Monoclinic K2CrF5 from first principles

The starting structure is that of K2FeF5 (C2/m), with Fe replaced by Cr.

VASP relaxed the atoms and the lattice in PBE+U, with PBE PAW potentials (F, K_sv, Cr_pv), a 520 eV cutoff, Gaussian smearing of 0.05 eV, U = 3.7 eV on Cr d and 5×5×4 k-points along the computed cell's own vectors. r2SCAN was run once at that geometry, with no U, from the same starting spins. Its potential for Cr has the 3p shell in the core. The spins are collinear and spin–orbit coupling is left out, so no moment has an orbital part. An atom's moment is the part within a sphere round it, so the atoms' moments needn't add up to the cell's. In a test, such moments on V to Ni lay typically 0.2 to 0.4 μB from measured ordered moments. In a test, a search of spin orders like the one below ended with antiparallel spins for three in four known antiferromagnets, and with parallel ones for seven in eight ferromagnets.

Computing times, on virtual CPUs of a shared Intel Xeon server
Method | k-points | Work | Runs | Total CPU time
PBE+U (VASP) | 5×5×4 | 1 cell of 16 atoms, relaxed | 5 | 2.7 h
r2SCAN (VASP) | 5×5×4 | 1 cell of 16 atoms, fixed geometry | 1 | 91 min
A total includes any relaxation, mostly from another method's geometry, and further runs for band edges, spin states, other properties or references, whose cells and meshes can differ.

The PBE+U formation energy is against the pure elements, each relaxed by the same method but with no U on Cr. It includes the fitted corrections of Wang et al. (2021) that the Materials Project uses: −0.462 eV for each F and −1.999 eV for each Cr. In a test on known compounds, such values lay typically 0.05 eV per atom from measured enthalpies, and over 0.18 in one case of ten. It doesn't show whether the crystal is stable against other compounds.

The crystal is monoclinic (C2/m). Its 16-atom cell in POSCAR format:
K2CrF5
1.0
6.6486 -2.8866 0.0267
6.6486 2.8866 0.0267
-3.4926 0 6.6048
F K Cr
10 4 2
Direct
0.5 0 0.5
0 0.5 0.5
0.9437 0.9437 0.676
0.0563 0.0563 0.324
0.6576 0.6576 0.6968
0.3424 0.3424 0.3032
0.6204 0.0985 0.9111
0.0985 0.6204 0.9111
0.3796 0.9015 0.0889
0.9015 0.3796 0.0889
0.5252 0.5252 0.2483
0.4748 0.4748 0.7517
0.8341 0.8341 0.218
0.1659 0.1659 0.782
0.8078 0.8078 0.7103
0.1922 0.1922 0.2897

Spin moments in μB, in the same order of atoms:
PBE+U: 0.00 0.00 0.00 0.00 0.00 0.00 0.00 0.00 0.00 0.00 0.00 0.00 0.00 0.00 2.90 −2.90
r2SCAN: 0.00 0.00 0.02 −0.02 0.01 −0.01 0.01 0.01 −0.01 −0.01 0.00 0.00 0.00 0.00 2.85 −2.85

Net spin moment of the 16-atom cell: PBE+U gives 0.00 μB, r2SCAN gives 0.00 μB
Formation energy: PBE+U gives −3.126 eV/atom
Volume: PBE+U gives 15.88 Å³ per atom

In PBE+U the state given has antiparallel spins that cancel, and a gap at the computed k-points. Its spins started with sizes of 4 μB on Cr. The crystal was first relaxed from a start with parallel spins, and one other pattern of signs was then tried at that geometry. That lay 8 meV per atom of Cr below the first state, so it was relaxed in its turn and is the one given. The first had parallel spins, with a net moment of 6.00 μB for this cell. So small a difference leaves the true order open. The relaxation kept the symmetry of the atoms and their starting spins. Any distortions of under 0.02 Å were then averaged out.